Sr2Mg2SiGe (P4mm)

The starting structure is a calculated one from the Open Quantum Materials Database.

How was it computed?
Structure relaxed by r2SCAN in our DFT code. Relaxed separately: PBEsol (our DFT code), the machine-learned potential PET-MAD-S 1.6 and mBEEF (VASP).

Computing times, on virtual CPUs of a shared AMD EPYC server
Method | k-points | One run
r2SCAN (our DFT code) | 9×9×6 | 67 s on 1 CPU
PBEsol (our DFT code) | 9×9×6 | 38 s on 1 CPU
rSCAN (GPAW) | 9×9×6 | not given
mBEEF (VASP) | 9×9×6 | not given
HSE06 (our DFT code) | 7×7×5 | 68 s on 4 CPUs
PET-MAD-S 1.6 | n/a | under 1 s on 1 CPU
One run is the wall time to compute the 6-atom cell from scratch, at fixed geometry with those k-points, plus any analysis of its bands, orbitals and charges, which differs between methods.

mBEEF is a meta-GGA that was fitted to molecules, solids and adsorption together. The density of states is a broadened average over interpolated bands, and can be 20% or more from the value at the Fermi level itself.

Where are the atoms?
The crystal is tetragonal (P4mm). Its primitive cell in fractional coordinates:
a, b, c = 4.544, 4.544, 7.553 Å; α, β, γ = 90°, 90°, 90°
Mg 0.5 0 0.6612
Mg 0 0.5 0.6612
Si 0.5 0.5 0.8771
Ge 0 0 0.4409
Sr 0 0 0.0007
Sr 0.5 0.5 0.3197

What does the calculation predict?
Property | r2SCAN | PBEsol | PET-MAD-S 1.6 | mBEEF
Formation energy (eV/atom) | −0.561 | −0.502 | −0.579 | −0.506
Volume per atom (Å³) | 25.99 | 25.35 | 25.83 | 26.03
Bulk modulus (GPa) | n/a | 44 | 44 | n/a
Density of states at E_F (states/eV per atom) | 0.05 | 0.11 | n/a | n/a
Shear modulus (GPa) | n/a | 32 | 34 | n/a
Debye temperature from elasticity (K) | n/a | 338 | 348 | n/a
Highest phonon at Γ (cm⁻¹) | n/a | 289 | 296 | n/a

It has no band gap in r2SCAN.

What is known of its stability?
At 0 K, PBEsol finds no imaginary vibration in a supercell of 108 atoms.